Crystal record: BaPI (Cc)

The starting structure is that of BaS2 (C2/c), with S replaced by equal parts of P and I in one ordered arrangement.

Our DFT code relaxed the cell in PBE, with our DFT code's soft PAW datasets, plane waves to 420 eV, Gaussian smearing of 0.02 eV. That geometry also served for GLLB-SC (GPAW). A copy was also relaxed with the machine-learned potential PET-OMat-S.

Computing times, on virtual CPUs of a shared Intel Xeon (Granite Rapids) server
Method | k-points | One run
PBE (our DFT code) | 6×6×3 | 36 s on 1 CPU
GLLB-SC (GPAW) | 6×6×3 | not given
PET-OMat-S | n/a | under 1 s on 1 CPU
One run is the wall time to compute the 6-atom cell from scratch, at fixed geometry with those k-points, plus any analysis of its bands, orbitals and charges, which differs between methods.

Spin-orbit coupling is left out of the properties listed below, though the crystal holds I. The formation energy's elemental references include the I2 molecule and orthorhombic P.

Property | PBE | GLLB-SC | PET-OMat-S
Band gap (eV) | 0.24 | 1.07 | n/a
Formation energy (eV/atom) | −0.798 | n/a | −0.770
Volume per atom (Å³) | 36.78 | n/a | 37.21
Bulk modulus (GPa) | 27 | n/a | 26
Harmonic-mean electron mass (m_e) | n/a | 0.198 | n/a
Harmonic-mean hole mass (m_e) | n/a | 1.58 | n/a
Shear modulus (GPa) | 9 | n/a | 9
Highest TO phonon at Γ (cm⁻¹) | 199 | n/a | 173

At 0 K, PBE finds no imaginary vibration at the zone centre.

{"space_group": "Cc (No. 9)", "abc_angstrom": [10.144, 5.082, 9.662], "angles": [90, 117.6, 90], "sites": [["P", "4a", 0.3497, 0.1103, 0.9729], ["I", "4a", 0.1553, 0.3708, 0.029], ["Ba", "4a", 0.495, 0.6271, 0.2481]]}

Ba has 4 I at 3.36 to 3.53 and 4 P at 3.41 to 3.54 Å.